Crystal record: ZnCdIn2Ga2Se4Te4 (C2)

ZnCdIn2Ga2Se4Te4 was built from CdInGaSe2Te2 (C2) by replacing 50% of the Cd by Zn in an ordered pattern.

How was it computed?
VASP relaxed the cell in HSE06, with PBE PAW potentials (Zn, Ga_d, Se, Cd, In_d, Te_GW), a 450 eV cutoff, Gaussian smearing of 0.02 eV, 25% exact exchange screened at 0.2 1/Å, and energies, forces and stresses corrected to twice the k-points along each axis by r2SCAN's change. A copy was also relaxed with r2SCAN (VASP).

Computing times, on virtual CPUs of a shared Intel Xeon server
Method | k-points | One run
HSE06 (VASP) | 2×2×2 | not given
r2SCAN (VASP) | 4×4×3 | not given
rSCAN (GPAW) | 4×4×3 | 3 min on 6 CPUs
MS0 (VASP) | 4×4×3 | not given
B3LYP (VASP) | 2×2×2 | not given
One run is the wall time to compute the 14-atom cell from scratch, at fixed geometry with those k-points, plus any analysis of its bands, orbitals and charges, which differs between methods. Semilocal runs correct the energies, forces and stresses of HSE06 (VASP) for a coarse k-mesh, and a single run's time leaves them out.

Spin-orbit coupling is left out of the properties listed below, though the crystal holds Te. The HSE06 k-mesh is coarse, which can put its gap about 0.05 eV off.

Where are the atoms?
data_ZnCdIn2Ga2Se4Te4
_symmetry_space_group_name_H-M 'C2'
_symmetry_Int_Tables_number 5
_cell_length_a 8.817
_cell_length_b 11.5
_cell_length_c 8.437
_cell_angle_alpha 90
_cell_angle_beta 90.48
_cell_angle_gamma 90
loop_
_atom_site_label
_atom_site_fract_x
_atom_site_fract_y
_atom_site_fract_z
Ga1 0.2505 0.2633 0.2461
Se1 0.0071 0.3619 0.2452
Se2 0.489 0.3719 0.2433
Zn1 0 0.998 0
Cd1 0 0.4985 0.5
In1 0 0.0036 0.5
In2 0 0.4994 0
Te1 0.2508 0.1514 0.5167
Te2 0.2581 0.6394 0.0146

What is known of its stability?
At 0 K, the machine-learned potential PET-OMat-S finds no imaginary vibration at the zone centre. Its HSE06 energy of mixing from CdInGaSe2Te2 and ZnInGaSe2Te2 in the C2 structure is +3 meV/atom.

What does the calculation predict?
Property | Method and value
Band gap (eV) | HSE06 gives 1.68, r2SCAN gives 1.24
Formation energy (eV/atom) | HSE06 gives −0.607, r2SCAN gives −0.603
Volume per atom (Å³) | HSE06 gives 30.55, r2SCAN gives 30.44

In HSE06 the gap is direct in this ordered cell; the valence edge is mainly Te p and Se p. PBEsol in the program GPAW disagrees on the formation energy, giving −0.439 eV/atom.